Relaxed structures: Pd9SnPb2

In Pd9SnPb2, every Sn atom was replaced by Ge, In or Hf. Each began in the structure of Pd9SnPb2, and the atoms and the lattice relaxed within its symmetry.

Pd9Pb2Ge (P-3m1), relaxed in PBEsol (VASP):
{"group": "P-3m1", "cell": {"a": 5.646, "c": 6.875}, "sites": [["Ge", "1b", 0, 0, 0.5], ["Pb", "2d", "1/3", "2/3", 0.1606], ["Pd", "3f", 0, 0.5, 0.5], ["Pd", "6i", 0.1634, 0.3268, 0.8242]]}

Pd9InPb2 (P-3m1), relaxed in PBEsol (VASP):
{"group": "P-3m1", "cell": {"a": 5.676, "c": 6.961}, "sites": [["In", "1b", 0, 0, 0.5], ["Pb", "2d", "1/3", "2/3", 0.1649], ["Pd", "3f", 0, 0.5, 0.5], ["Pd", "6i", 0.1653, 0.3306, 0.8299]]}

Pd9HfPb2 (P-3m1), relaxed in PBEsol (VASP):
{"group": "P-3m1", "cell": {"a": 5.67, "c": 6.944}, "sites": [["Hf", "1b", 0, 0, 0.5], ["Pb", "2d", "1/3", "2/3", 0.1652], ["Pd", "3f", 0, 0.5, 0.5], ["Pd", "6i", 0.1636, 0.3272, 0.8256]]}

Pd9Pb2Ge (P-3m1), held on the lattice of Pd9SnPb2, relaxed in r2SCAN (VASP):
{"group": "P-3m1", "cell": {"a": 5.734, "c": 7.023}, "sites": [["Ge", "1b", 0, 0, 0.5], ["Pb", "2d", "1/3", "2/3", 0.1594], ["Pd", "3f", 0, 0.5, 0.5], ["Pd", "6i", 0.1632, 0.3263, 0.8228]]}

Pd9Pb2Ge (P-3m1), held on the lattice of Pd9SnPb2, relaxed in PBEsol (VASP):
{"group": "P-3m1", "cell": {"a": 5.682, "c": 6.956}, "sites": [["Ge", "1b", 0, 0, 0.5], ["Pb", "2d", "1/3", "2/3", 0.1605], ["Pd", "3f", 0, 0.5, 0.5], ["Pd", "6i", 0.1634, 0.3269, 0.8238]]}
